Relaxed structures: VRh

In VRh, every Rh atom was replaced by Cu or Au. Each began in the structure of VRh, and the atoms and the lattice relaxed within its symmetry.

VRh (P4/mmm), relaxed in WC (Quantum ESPRESSO):
{"group": "P4/mmm", "cell": {"a": 2.708, "c": 3.621}, "sites": [["Rh", "1d", 0.5, 0.5, 0.5], ["V", "1a", 0, 0, 0]]}

VCu (P4/mmm), relaxed in r2SCAN (VASP):
{"group": "P4/mmm", "cell": {"a": 2.518, "c": 3.895}, "sites": [["Cu", "1d", 0.5, 0.5, 0.5], ["V", "1a", 0, 0, 0]]}

VCu (P4/mmm), relaxed in WC (Quantum ESPRESSO):
{"group": "P4/mmm", "cell": {"a": 2.454, "c": 4.012}, "sites": [["Cu", "1d", 0.5, 0.5, 0.5], ["V", "1a", 0, 0, 0]]}

VAu (P4/mmm), relaxed in PBEsol (VASP):
{"group": "P4/mmm", "cell": {"a": 2.692, "c": 4.095}, "sites": [["Au", "1d", 0.5, 0.5, 0.5], ["V", "1a", 0, 0, 0]]}

VAu (P4/mmm), relaxed in WC (Quantum ESPRESSO):
{"group": "P4/mmm", "cell": {"a": 2.704, "c": 4.09}, "sites": [["Au", "1d", 0.5, 0.5, 0.5], ["V", "1a", 0, 0, 0]]}

VCu (P4/mmm), held on the lattice of VRh, relaxed in r2SCAN (VASP):
{"group": "P4/mmm", "cell": {"a": 2.723, "c": 3.627}, "sites": [["Cu", "1d", 0.5, 0.5, 0.5], ["V", "1a", 0, 0, 0]]}

VCu (P4/mmm), held on the lattice of VRh, relaxed in PBEsol (VASP):
{"group": "P4/mmm", "cell": {"a": 2.701, "c": 3.616}, "sites": [["Cu", "1d", 0.5, 0.5, 0.5], ["V", "1a", 0, 0, 0]]}

VCu (P4/mmm), held on the lattice of VRh, relaxed in WC (Quantum ESPRESSO):
{"group": "P4/mmm", "cell": {"a": 2.708, "c": 3.62}, "sites": [["Cu", "1d", 0.5, 0.5, 0.5], ["V", "1a", 0, 0, 0]]}
